Relaxed structures: HfPtSi

The crystal structure of HfPtSi was changed from F-43m to Imm2 or P-62m. The composition was held, and the atoms and the lattice relaxed within each structure's symmetry.

HfPtSi (F-43m), relaxed in r2SCAN (VASP):
{"group": "F-43m", "cell": {"a": 6.063}, "sites": [["Hf", "4a", 0, 0, 0], ["Pt", "4c", 0.25, 0.25, 0.25], ["Si", "4b", 0, 0, 0.5]]}

HfPtSi (Imm2), relaxed in PBEsol (VASP):
{"group": "Imm2", "cell": {"a": 4.068, "b": 6.64, "c": 7.195}, "sites": [["Hf", "2a", 0, 0, 0.9191], ["Hf", "2b", 0, 0.5, 0.0003], ["Pt", "4d", 0, 0.2926, 0.6309], ["Si", "4d", 0, 0.2168, 0.3049]]}
